Relaxed structures: AcLaTl2Se2S2

Shear strain was applied to AcLaTl2Se2S2 between [010] and [100]. The strain is the decrease of the right angle between them, in hundredths of a radian. Indices refer to the conventional cell of the ordered crystal (P2/m). Only the atoms relaxed in the strained cells.

AcLaTl2Se2S2 (P2/m), relaxed in r2SCAN (our DFT code):
{"group": "P2/m", "cell": {"a": 7.667, "b": 4.426, "c": 7.994, "beta": 109.04}, "sites": [["Ac", "1g", 0.5, 0, 0.5], ["La", "1f", 0, 0.5, 0.5], ["S", "2n", 0.2563, 0.5, 0.2983], ["Se", "2m", 0.2337, 0, 0.7213], ["Tl", "1a", 0, 0, 0], ["Tl", "1e", 0.5, 0.5, 0]]}

AcLaTl2Se2S2 (P2/m), relaxed in r2SCAN+SOC (our DFT code):
{"group": "P2/m", "cell": {"a": 7.664, "b": 4.424, "c": 7.969, "beta": 109.1}, "sites": [["Ac", "1g", 0.5, 0, 0.5], ["La", "1f", 0, 0.5, 0.5], ["S", "2n", 0.2563, 0.5, 0.2981], ["Se", "2m", 0.234, 0, 0.7221], ["Tl", "1a", 0, 0, 0], ["Tl", "1e", 0.5, 0.5, 0]]}

AcLaTl2Se2S2 (P2/m), relaxed in r2SCAN-L (VASP):
{"group": "P2/m", "cell": {"a": 7.64, "b": 4.411, "c": 8.008, "beta": 108.95}, "sites": [["Ac", "1g", 0.5, 0, 0.5], ["La", "1f", 0, 0.5, 0.5], ["S", "2n", 0.2566, 0.5, 0.2992], ["Se", "2m", 0.2334, 0, 0.7205], ["Tl", "1a", 0, 0, 0], ["Tl", "1e", 0.5, 0.5, 0]]}

AcLaTl2Se2S2 (P2/m), +0.75% shear strain between [010] and [100], relaxed in r2SCAN (our DFT code):
{"group": "P-1", "cell": {"a": 4.426, "b": 7.667, "c": 7.993, "alpha": 70.95, "beta": 89.86, "gamma": 89.57}, "sites": [["Ac", "1g", 0, 0.5, 0.5], ["La", "1f", 0.5, 0, 0.5], ["S", "2i", 0.4989, 0.7437, 0.2983], ["Se", "2i", 0.0007, 0.7663, 0.7214], ["Tl", "1a", 0, 0, 0], ["Tl", "1e", 0.5, 0.5, 0]]}

AcLaTl2Se2S2 (P2/m), +0.75% shear strain between [010] and [100], relaxed in PBEsol (our DFT code):
{"group": "P-1", "cell": {"a": 4.366, "b": 7.564, "c": 7.828, "alpha": 70.81, "beta": 89.86, "gamma": 89.57}, "sites": [["Ac", "1g", 0, 0.5, 0.5], ["La", "1f", 0.5, 0, 0.5], ["S", "2i", 0.4988, 0.7448, 0.2956], ["Se", "2i", 0.0008, 0.7658, 0.7237], ["Tl", "1a", 0, 0, 0], ["Tl", "1e", 0.5, 0.5, 0]]}

AcLaTl2Se2S2 (P2/m), +0.75% shear strain between [010] and [100], relaxed in r2SCAN+SOC (our DFT code):
{"group": "P-1", "cell": {"a": 4.424, "b": 7.664, "c": 7.969, "alpha": 70.9, "beta": 89.86, "gamma": 89.57}, "sites": [["Ac", "1g", 0, 0.5, 0.5], ["La", "1f", 0.5, 0, 0.5], ["S", "2i", 0.4989, 0.7437, 0.2981], ["Se", "2i", 0.0007, 0.766, 0.7221], ["Tl", "1a", 0, 0, 0], ["Tl", "1e", 0.5, 0.5, 0]]}

AcLaTl2Se2S2 (P2/m), +0.75% shear strain between [010] and [100], relaxed in r2SCAN-L (VASP):
{"group": "P-1", "cell": {"a": 4.411, "b": 7.639, "c": 8.007, "alpha": 71.05, "beta": 89.86, "gamma": 89.57}, "sites": [["Ac", "1g", 0, 0.5, 0.5], ["La", "1f", 0.5, 0, 0.5], ["S", "2i", 0.4989, 0.7434, 0.2991], ["Se", "2i", 0.0007, 0.7666, 0.7206], ["Tl", "1a", 0, 0, 0], ["Tl", "1e", 0.5, 0.5, 0]]}

AcLaTl2Se2S2 (P2/m), +1.5% shear strain between [010] and [100], relaxed in r2SCAN (our DFT code):
{"group": "P-1", "cell": {"a": 4.426, "b": 7.667, "c": 7.993, "alpha": 70.95, "beta": 89.72, "gamma": 89.14}, "sites": [["Ac", "1g", 0, 0.5, 0.5], ["La", "1f", 0.5, 0, 0.5], ["S", "2i", 0.4979, 0.7437, 0.2983], ["Se", "2i", 0.0014, 0.7663, 0.7213], ["Tl", "1a", 0, 0, 0], ["Tl", "1e", 0.5, 0.5, 0]]}

AcLaTl2Se2S2 (P2/m), +1.5% shear strain between [010] and [100], relaxed in PBEsol (our DFT code):
{"group": "P-1", "cell": {"a": 4.366, "b": 7.564, "c": 7.828, "alpha": 70.81, "beta": 89.72, "gamma": 89.14}, "sites": [["Ac", "1g", 0, 0.5, 0.5], ["La", "1f", 0.5, 0, 0.5], ["S", "2i", 0.4976, 0.7448, 0.2956], ["Se", "2i", 0.0015, 0.7658, 0.7237], ["Tl", "1a", 0, 0, 0], ["Tl", "1e", 0.5, 0.5, 0]]}

AcLaTl2Se2S2 (P2/m), +1.5% shear strain between [010] and [100], relaxed in r2SCAN+SOC (our DFT code):
{"group": "P-1", "cell": {"a": 4.424, "b": 7.665, "c": 7.969, "alpha": 70.9, "beta": 89.72, "gamma": 89.14}, "sites": [["Ac", "1g", 0, 0.5, 0.5], ["La", "1f", 0.5, 0, 0.5], ["S", "2i", 0.4979, 0.7437, 0.2981], ["Se", "2i", 0.0014, 0.766, 0.7221], ["Tl", "1a", 0, 0, 0], ["Tl", "1e", 0.5, 0.5, 0]]}

AcLaTl2Se2S2 (P2/m), +1.5% shear strain between [010] and [100], relaxed in r2SCAN-L (VASP):
{"group": "P-1", "cell": {"a": 4.411, "b": 7.639, "c": 8.007, "alpha": 71.05, "beta": 89.72, "gamma": 89.14}, "sites": [["Ac", "1g", 0, 0.5, 0.5], ["La", "1f", 0.5, 0, 0.5], ["S", "2i", 0.4979, 0.7434, 0.2991], ["Se", "2i", 0.0014, 0.7666, 0.7206], ["Tl", "1a", 0, 0, 0], ["Tl", "1e", 0.5, 0.5, 0]]}

AcLaTl2Se2S2 (P2/m), +2.25% shear strain between [010] and [100], relaxed in r2SCAN (our DFT code):
{"group": "P-1", "cell": {"a": 4.426, "b": 7.668, "c": 7.993, "alpha": 70.95, "beta": 89.58, "gamma": 88.71}, "sites": [["Ac", "1g", 0, 0.5, 0.5], ["La", "1f", 0.5, 0, 0.5], ["S", "2i", 0.4968, 0.7437, 0.2983], ["Se", "2i", 0.0021, 0.7663, 0.7213], ["Tl", "1a", 0, 0, 0], ["Tl", "1e", 0.5, 0.5, 0]]}

AcLaTl2Se2S2 (P2/m), +2.25% shear strain between [010] and [100], relaxed in PBEsol (our DFT code):
{"group": "P-1", "cell": {"a": 4.366, "b": 7.565, "c": 7.828, "alpha": 70.81, "beta": 89.58, "gamma": 88.71}, "sites": [["Ac", "1g", 0, 0.5, 0.5], ["La", "1f", 0.5, 0, 0.5], ["S", "2i", 0.4965, 0.7448, 0.2956], ["Se", "2i", 0.0023, 0.7658, 0.7237], ["Tl", "1a", 0, 0, 0], ["Tl", "1e", 0.5, 0.5, 0]]}

AcLaTl2Se2S2 (P2/m), +2.25% shear strain between [010] and [100], relaxed in r2SCAN+SOC (our DFT code):
{"group": "P-1", "cell": {"a": 4.425, "b": 7.665, "c": 7.969, "alpha": 70.9, "beta": 89.58, "gamma": 88.71}, "sites": [["Ac", "1g", 0, 0.5, 0.5], ["La", "1f", 0.5, 0, 0.5], ["S", "2i", 0.4968, 0.7437, 0.2981], ["Se", "2i", 0.0021, 0.766, 0.7221], ["Tl", "1a", 0, 0, 0], ["Tl", "1e", 0.5, 0.5, 0]]}

AcLaTl2Se2S2 (P2/m), +2.25% shear strain between [010] and [100], relaxed in r2SCAN-L (VASP):
{"group": "P-1", "cell": {"a": 4.411, "b": 7.64, "c": 8.007, "alpha": 71.05, "beta": 89.58, "gamma": 88.71}, "sites": [["Ac", "1g", 0, 0.5, 0.5], ["La", "1f", 0.5, 0, 0.5], ["S", "2i", 0.4968, 0.7434, 0.2991], ["Se", "2i", 0.0021, 0.7666, 0.7206], ["Tl", "1a", 0, 0, 0], ["Tl", "1e", 0.5, 0.5, 0]]}
